Trigonal Zr2TaRh9 from first principles

This crystal was derived from TaRh3 (Pm-3m) by replacing 66.7% of the Ta by Zr in an ordered pattern.

Method
The DFT code relaxed the cell in r2SCAN, with the DFT code's soft PAW datasets, plane waves to 500 eV, Gaussian smearing of 0.1 eV. A copy was also relaxed with PBEsol and the machine-learned potential PET-OMat-S.

Computing times, on virtual CPUs of a shared AMD EPYC server
Method | k-points | One run
r2SCAN | 7×7×5 | 67 s on 1 CPU
PBEsol | 7×7×5 | 37 s on 1 CPU
r2SCAN+SOC | 7×7×5 | 75 s on 2 CPUs
PET-OMat-S | n/a | under 1 s on 1 CPU
One run is the wall time to compute the 12-atom cell from scratch, at fixed geometry with those k-points, plus any analysis of its bands, orbitals and charges, which differs between methods.

The density of states is a broadened average over interpolated bands, and can be 20% or more from the value at the Fermi level itself.

Properties
Property | r2SCAN | PBEsol | PET-OMat-S
Formation energy (eV/atom) | −0.717 | −0.678 | −0.668
Volume per atom (Å³) | 14.91 | 14.65 | 15.19
Bulk modulus (GPa) | n/a | 255 | 228
Density of states within 0.4 eV of E_F (states/eV per atom) | 0.73 | 0.79 | n/a
Shear modulus (GPa) | n/a | 142 | 124
Debye temperature from elasticity (K) | n/a | 462 | 434

It has no band gap in r2SCAN, and the states at the Fermi level are mainly Rh d.

Stability
At 0 K, r2SCAN finds no imaginary vibration at the zone centre. Its r2SCAN energy of mixing from TaRh3 and ZrRh3 in the Pm-3m structure is −4 meV/atom.

Structure
The crystal is trigonal, P-3m1 (No. 164), with a = 5.526 Å, c = 6.765 Å. Its sites are Rh 6i (0.1645, 0.3291, 0.328), 3e (0, 1/2, 0); Zr 2d (2/3, 1/3, 0.336); Ta 1a (0, 0, 0).